Magnetic moments of Li3CuV2O6 (C2/m)

The starting structure is that of Li2MnO3 (C2/m), with Mn replaced by V, and the Li on one of its sites replaced by Cu.

VASP relaxed the atoms and the lattice in PBE+U, with PBE PAW potentials (Li_sv, O, V_pv, Cu), a 520 eV cutoff, Gaussian smearing of 0.05 eV, U = 3.25 eV on V d and 5×5×5 k-points along the computed cell's own vectors. r2SCAN was run once at that geometry, with no U, from the same starting spins. The spins are collinear and spin–orbit coupling is left out, so no moment has an orbital part. An atom's moment is the part within a sphere round it, so the atoms' moments needn't add up to the cell's. In a test, such moments on V to Ni lay typically 0.2 to 0.4 μB from measured ordered moments. In a test, a search of spin orders like the one below ended with antiparallel spins for three in four known antiferromagnets, and with parallel ones for seven in eight ferromagnets.

Computing times, on virtual CPUs of a shared Intel Xeon server
Method | k-points | Work | Runs | Total CPU time
PBE+U (VASP) | 5×5×5 | 1 cell of 12 atoms, relaxed | 12 | 3.4 h
r2SCAN (VASP) | 5×5×5 | 1 cell of 12 atoms, fixed geometry | 1 | 78 min
A total includes any relaxation, mostly from another method's geometry, and further runs for band edges, spin states, other properties or references, whose cells and meshes can differ.

A machine-learned potential finds that the relaxed structure, once disturbed, distorts and gains about 7 meV per atom or more. The PBE+U formation energy is against the pure elements, each relaxed by the same method but with no U on V. It includes the fitted corrections of Wang et al. (2021) that the Materials Project uses: −0.687 eV for each O and −1.700 eV for each V. In a test on known compounds, such values lay typically 0.05 eV per atom from measured enthalpies, and over 0.18 in one case of ten. It doesn't show whether the crystal is stable against other compounds.

Property | Method and value
Net spin moment of the 12-atom cell | PBE+U gives 2.00 μB, r2SCAN gives 2.00 μB
Formation energy | PBE+U gives −2.178 eV/atom
Volume | PBE+U gives 9.47 Å³ per atom

In PBE+U the state given has parallel spins, and a gap at the computed k-points. Its spins started with sizes of 3 μB on V and 1 μB on Cu. The crystal was first relaxed from a start with parallel spins, and two other patterns of signs were then tried at that geometry. The first state is the one given. The nearest other had antiparallel spins that cancel, and lay within 1 meV per atom of V of it, above or below. So small a difference leaves the true order open. The relaxation kept the symmetry of the atoms and their starting spins. Any distortions of under 0.02 Å were then averaged out.

The crystal is monoclinic, C2/m (No. 12), with a = 5.093 Å, b = 9.076 Å, c = 5.102 Å, β = 105.6°. These and the sites are of the conventional cell, and the computed one has 12 atoms.

Element | Site | Position | Spin moment in PBE+U (μB) | Spin moment in r2SCAN (μB)
Li | 2b | 0, 1/2, 0 | 0.00 | 0.00
Li | 4h | 0, 0.3293, 1/2 | 0.00 | 0.00
O | 4i | 0.2070, 0, 0.2209 | −0.02 | −0.05
O | 8j | 0.2321, 0.3148, 0.2209 | −0.02 | −0.02
V | 4g | 0, 0.1676, 0 | 1.07 | 1.18
Cu | 2c | 0, 0, 1/2 | −0.10 | −0.27